Crystal record: SrCa4Mg (P4/mmm)

The starting structure is a calculated one from the Alexandria database (agm005733523).

Our DFT code relaxed the cell in r2SCAN, with our DFT code's soft PAW datasets, plane waves to 500 eV, Gaussian smearing of 0.1 eV. That geometry also served for the hybrid HSE06 (our DFT code). A copy was also relaxed with PBEsol (our DFT code) and the machine-learned potential PET-MAD-S 1.6.

Computing times, on virtual CPUs of a shared AMD EPYC server
Method | k-points | One run
r2SCAN (our DFT code) | 10×10×3 | 60 s on 1 CPU
r2SCAN (VASP) | 10×10×3 | not given
PBEsol (our DFT code) | 10×10×3 | 38 s on 1 CPU
r2SCAN+SOC (our DFT code) | 10×10×3 | 76 s on 2 CPUs
MGGAC (VASP) | 10×10×3 | not given
HSE06 (our DFT code) | 10×10×3 | 50 s on 8 CPUs
HSE12s (our DFT code) | 10×10×3 | 60 s on 8 CPUs
PET-MAD-S 1.6 | n/a | under 1 s on 1 CPU
One run is the wall time to compute the 6-atom cell from scratch, at fixed geometry with those k-points, plus any analysis of its bands, orbitals and charges, which differs between methods.

HSE06 tends to make a metal's bands too wide and its moments too large, so a GGA is often nearer to measurement. The density of states is a broadened average over interpolated bands, and can be 20% or more from the value at the Fermi level itself.

The crystal is tetragonal (P4/mmm). Its primitive cell in extended XYZ format, in Å:
6
Lattice="4.0796 0 0 0 4.0796 0 0 0 14.9202" pbc="T T T"
Mg 2.04 2.04 7.46
Ca 0 0 5.566
Ca 0 0 9.354
Ca 2.04 2.04 2.933
Ca 2.04 2.04 11.987
Sr 0 0 0

Property | r2SCAN | HSE06 | PBEsol | PET-MAD-S 1.6
Formation energy (eV/atom) | −0.016 | n/a | −0.017 | −0.011
Volume per atom (Å³) | 41.39 | n/a | 39.09 | 41.52
Bulk modulus (GPa) | n/a | n/a | 18 | 17
Density of states at E_F (states/eV per atom) | 1.04 | 0.86 | 1.15 | n/a
Shear modulus (GPa) | n/a | n/a | 10 | 11
Debye temperature from elasticity (K) | n/a | n/a | 217 | 234
Highest phonon at Γ (cm⁻¹) | n/a | n/a | 196 | 184

It has no band gap in r2SCAN. It has none in HSE06 or HSE12s either.

At 0 K, PBEsol finds no imaginary vibration at the zone centre.